Relaxed structures: Al4PAs3

One point defect at a time was put into Al4PAs3: P vacancy; As-on-Al antisite (next to 2 As and 2 P). The perfect cell has 32 atoms. Its lattice was held, and the atoms relaxed.

A neutral P vacancy in Al4PAs3 (Pmm2), 32-atom cell, spin-polarized, relaxed in r2SCAN (VASP):
{"group": "Fmm2", "cell": {"a": 15.915, "b": 15.918, "c": 11.236}, "sites": [["Al", "8c", 0, 0.1093, 0.9822], ["Al", "8c", 0, 0.1224, 0.501], ["Al", "8d", 0.123, 0, 0.2539], ["Al", "8d", 0.1259, 0, 0.7718], ["Al", "16e", 0.1238, 0.2487, 0.2459], ["Al", "16e", 0.2486, 0.1213, 0.4994], ["As", "8b", 0.25, 0.25, 0.3741], ["As", "8c", 0, 0.2474, 0.8751], ["As", "16e", 0.1225, 0.1211, 0.1192], ["As", "16e", 0.124, 0.1212, 0.6305], ["P", "4a", 0, 0, 0.3759], ["P", "8d", 0.2446, 0, 0.3766]]}

A neutral P vacancy in Al4PAs3 (Pmm2), 32-atom cell, spin-polarized, relaxed in PBEsol (VASP):
{"group": "Fmm2", "cell": {"a": 15.928, "b": 15.931, "c": 11.236}, "sites": [["Al", "8c", 0, 0.107, 0.9779], ["Al", "8c", 0, 0.1222, 0.5013], ["Al", "8d", 0.1231, 0, 0.2535], ["Al", "8d", 0.1233, 0, 0.7752], ["Al", "16e", 0.1235, 0.2484, 0.2455], ["Al", "16e", 0.2486, 0.121, 0.4999], ["As", "8b", 0.25, 0.25, 0.3742], ["As", "8c", 0, 0.2473, 0.8757], ["As", "16e", 0.1216, 0.1208, 0.1179], ["As", "16e", 0.1238, 0.1204, 0.6318], ["P", "4a", 0, 0, 0.3758], ["P", "8d", 0.2453, 0, 0.3765]]}

A neutral As-on-Al antisite (next to 2 As and 2 P) in Al4PAs3 (Pmm2), 32-atom cell, relaxed in r2SCAN (VASP):
{"group": "Fmm2", "cell": {"a": 15.915, "b": 15.918, "c": 11.236}, "sites": [["Al", "4a", 0, 0, 0.3795], ["Al", "8b", 0.25, 0.25, 0.3738], ["Al", "8c", 0, 0.2489, 0.3736], ["Al", "8d", 0.2465, 0, 0.3805], ["Al", "16e", 0.1264, 0.1214, 0.6213], ["Al", "16e", 0.1266, 0.1225, 0.1236], ["As", "4a", 0, 0, 0.8842], ["As", "8c", 0, 0.1229, 0.2481], ["As", "8c", 0, 0.1271, 0.7439], ["As", "16e", 0.125, 0.25, 0.5001], ["As", "16e", 0.2496, 0.1237, 0.7513], ["P", "8d", 0.123, 0, 0.4991], ["P", "8d", 0.1362, 0, 0.0066]]}

A neutral As-on-Al antisite (next to 2 As and 2 P) in Al4PAs3 (Pmm2), 32-atom cell, relaxed in PBEsol (VASP):
{"group": "Fmm2", "cell": {"a": 15.928, "b": 15.931, "c": 11.236}, "sites": [["Al", "4a", 0, 0, 0.3797], ["Al", "8b", 0.25, 0.25, 0.3738], ["Al", "8c", 0, 0.2489, 0.3735], ["Al", "8d", 0.2465, 0, 0.3807], ["Al", "16e", 0.1264, 0.1223, 0.1234], ["Al", "16e", 0.1265, 0.1212, 0.6214], ["As", "4a", 0, 0, 0.8848], ["As", "8c", 0, 0.1229, 0.2481], ["As", "8c", 0, 0.1267, 0.7444], ["As", "16e", 0.125, 0.2498, 0.5003], ["As", "16e", 0.2497, 0.1235, 0.7512], ["P", "8d", 0.1231, 0, 0.499], ["P", "8d", 0.1353, 0, 0.0056]]}
